Computed properties of CdHg3Ge2Te8 (C2)

CdHg3Ge2Te8 was modelled from Hg2GeTe4 (I-42m) by replacing 25% of the Hg by Cd in an ordered pattern.

HSE06: hybrid DFT (VASP), gave the structure
r2SCAN: meta-GGA DFT (VASP), relaxed for itself
PET-MAD-S 1.6: machine-learned potential, relaxed for itself

Computing times, on virtual CPUs of a shared Intel Xeon server
Method | k-points | One run
HSE06 (VASP) | 2×2×2 | 4.5 min on 12 CPUs
r2SCAN (VASP) | 4×4×3 | 3.6 min on 8 CPUs
r2SCAN+rVV10 (VASP) | 4×4×3 | 6.8 min on 2 CPUs
TASK (VASP) | 4×4×3 | 8.2 min on 2 CPUs
LC-ωPBE (VASP) | 2×2×2 | 3.1 min on 16 CPUs
PET-MAD-S 1.6 | n/a | under 1 s on 1 CPU
One run is the wall time to compute the 14-atom cell from scratch, at fixed geometry with those k-points, plus any analysis of its bands, orbitals and charges, which differs between methods. Semilocal runs correct the energies, forces and stresses of HSE06 (VASP) for a coarse k-mesh, and a single run's time leaves them out.

Spin-orbit coupling is left out of the properties listed below, though the crystal holds Hg and Te. The HSE06 k-mesh is coarse, which can put its gap about 0.05 eV off.

The crystal is monoclinic (C2). Its primitive cell in extended XYZ format, in Å:
14
Lattice="-3.256 3.2554 5.8352 3.256 -3.2554 5.8352 6.5134 6.5123 0" pbc="T T T"
Ge 9.762 3.251 5.835
Ge 3.264 3.262 5.835
Te 8.159 4.858 4.582
Te 1.647 4.87 4.592
Te 1.598 1.604 1.252
Te 4.874 4.873 7.079
Te 4.867 8.154 4.592
Te 4.867 1.655 4.582
Te 1.659 1.652 7.087
Te 4.896 4.896 1.244
Cd 3.256 0 2.92
Hg 6.513 3.256 8.75
Hg 0 3.256 2.928
Hg 3.257 6.512 8.745

At 0 K, PET-MAD-S 1.6 finds no imaginary vibration in a supercell of 56 atoms.

Method | Band gap (eV) | Formation energy (eV/atom) | Volume per atom (Å³) | Bulk modulus (GPa)
HSE06 | 1.32 | −0.223 | 35.35 | n/a
r2SCAN | 0.90 | −0.179 | 35.28 | n/a
PET-MAD-S 1.6 | n/a | −0.190 | 35.35 | 24

In HSE06 the gap is direct in this ordered cell; the valence edge is mainly Te p; the conduction edge is mainly Te p and Te s. LC-ωPBE typically makes a semiconductor's gap 4.5 eV too wide. The hybrid LC-ωPBE in the program VASP disagrees on the band gap, giving 5.59 eV. PBEsol in the program VASP disagrees on the band gap, giving 0.47 eV.